Mg4V6WO16 (I-43m)

The starting structure is that of Ca4Al6WO16 (I-43m), with Al replaced by V, and Ca replaced by Mg.

VASP relaxed the atoms and the lattice in PBE+U, with PBE PAW potentials (O, Mg, V_pv, W_sv), a 520 eV cutoff, Gaussian smearing of 0.05 eV, U = 3.25 eV on V d, U = 6.2 eV on W d and 4×4×4 k-points along the computed cell's own vectors. r2SCAN was run once at that geometry, with no U, from the same starting spins. The spins are collinear and spin–orbit coupling is left out, so no moment has an orbital part. An atom's moment is the part within a sphere round it, so the atoms' moments needn't add up to the cell's. In a test, such moments on V to Ni lay typically 0.2 to 0.4 μB from measured ordered moments. In a test, a search of spin orders like the one below ended with antiparallel spins for three in four known antiferromagnets, and with parallel ones for seven in eight ferromagnets.

Computing times, on virtual CPUs of a shared Intel Xeon server
Method | k-points | Work | Runs | Total CPU time
PBE+U (VASP) | 4×4×4 | 1 cell of 27 atoms, relaxed | 4 | 2.8 h
r2SCAN (VASP) | 4×4×4 | 1 cell of 27 atoms, fixed geometry | 1 | 44 min
A total includes any relaxation, mostly from another method's geometry, and further runs for band edges, spin states, other properties or references, whose cells and meshes can differ.

The PBE+U formation energy is against the pure elements, each relaxed by the same method but with no U on V or W. It includes the fitted corrections of Wang et al. (2021) that the Materials Project uses: −0.687 eV for each O, −1.700 eV for each V and −4.438 eV for each W. In a test on known compounds, such values lay typically 0.05 eV per atom from measured enthalpies, and over 0.18 in one case of ten. It doesn't show whether the crystal is stable against other compounds.

The crystal is cubic (I-43m). Its 27-atom cell in fractional coordinates:
a, b, c = 8.148, 8.148, 8.148 Å; α, β, γ = 109.47°, 109.47°, 109.47°
O 0.6992 0.2527 0.2527
O 0.5535 0.5535 0.3008
O 0.5535 0.3008 0.5535
O 0.7473 0 0.4465
O 0.7473 0.4465 0
O 0.2527 0.6992 0.2527
O 0.4465 0 0.7473
O 0 0.7473 0.4465
O 0 0.4465 0.7473
O 0.4465 0.7473 0
O 0.2527 0.2527 0.6992
O 0.777 0.777 0.777
O 0 0 0.223
O 0.223 0 0
O 0 0.223 0
O 0.3008 0.5535 0.5535
Mg 0 0 0.4681
Mg 0 0.4681 0
Mg 0.5319 0.5319 0.5319
Mg 0.4681 0 0
V 0.5 0.25 0.75
V 0.75 0.25 0.5
V 0.75 0.5 0.25
V 0.25 0.5 0.75
V 0.25 0.75 0.5
V 0.5 0.75 0.25
W 0 0 0

Spin moments in μB, in the same order of atoms:
PBE+U: −0.02 −0.02 −0.02 −0.02 −0.02 −0.02 −0.02 −0.02 −0.02 −0.02 −0.02 0.00 0.00 0.00 0.00 −0.02 0.00 0.00 0.00 0.00 1.92 1.92 1.92 1.92 1.92 1.92 0.00
r2SCAN: −0.02 −0.02 −0.02 −0.02 −0.02 −0.02 −0.02 −0.02 −0.02 −0.02 −0.02 0.00 0.00 0.00 0.00 −0.02 0.01 0.01 0.01 0.01 1.87 1.87 1.87 1.87 1.87 1.87 0.00

Net spin moment of the 27-atom cell: PBE+U gives 12.00 μB, r2SCAN gives 11.99 μB
Formation energy: PBE+U gives −2.469 eV/atom
Volume: PBE+U gives 15.42 Å³ per atom

In PBE+U the state given has parallel spins, and a gap at the computed k-points. Its spins started with sizes of 3 μB on V and 0.6 μB on W. The crystal was first relaxed from a start with parallel spins, and two other patterns of signs were then tried at that geometry. The first state is the one given. The nearest other had antiparallel spins that don't cancel, with a net moment of 8.00 μB for this cell, and lay 15 meV per atom of V above it. An order that wasn't tried may lie lower. The relaxation kept the symmetry of the atoms and their starting spins. Any distortions of under 0.02 Å were then averaged out.